Relaxed structures: TiNb2CN2

Shear strain was applied to TiNb2CN2 between [001] and [100]. The strain is the decrease of the right angle between them, in hundredths of a radian. Only the atoms relaxed in the strained cells.

TiNb2CN2 (I4mm), +2.25% shear strain between [001] and [100], relaxed in PBE (VASP):
{"group": "Cm", "cell": {"a": 13.46, "b": 3.111, "c": 3.111, "beta": 102.07}, "sites": [["C", "2a", 0.3371, 0, 0.3379], ["N", "2a", 0.0016, 0, 0.0008], ["N", "2a", 0.1614, 0.5, 0.6614], ["Nb", "2a", 0.1715, 0, 0.172], ["Nb", "2a", 0.3338, 0.5, 0.8348], ["Ti", "2a", 0.4946, 0, 0.4931]]}

TiNb2CN2 (I4mm), +4.5% shear strain between [001] and [100], relaxed in PBE (VASP):
{"group": "Cm", "cell": {"a": 13.394, "b": 3.111, "c": 3.111, "beta": 100.84}, "sites": [["C", "2a", 0.3371, 0, 0.3387], ["N", "2a", 0.0016, 0, 0.0001], ["N", "2a", 0.1613, 0.5, 0.6615], ["Nb", "2a", 0.1715, 0, 0.1724], ["Nb", "2a", 0.3338, 0.5, 0.8359], ["Ti", "2a", 0.4946, 0, 0.4914]]}

TiNb2CN2 (I4mm), +6.75% shear strain between [001] and [100], relaxed in PBE (VASP):
{"group": "Cm", "cell": {"a": 13.329, "b": 3.111, "c": 3.112, "beta": 99.61}, "sites": [["C", "2a", 0.3371, 0, 0.3394], ["N", "2a", 0.0016, 0, 0.9994], ["N", "2a", 0.1613, 0.5, 0.6617], ["Nb", "2a", 0.1715, 0, 0.1729], ["Nb", "2a", 0.3339, 0.5, 0.8369], ["Ti", "2a", 0.4946, 0, 0.4896]]}
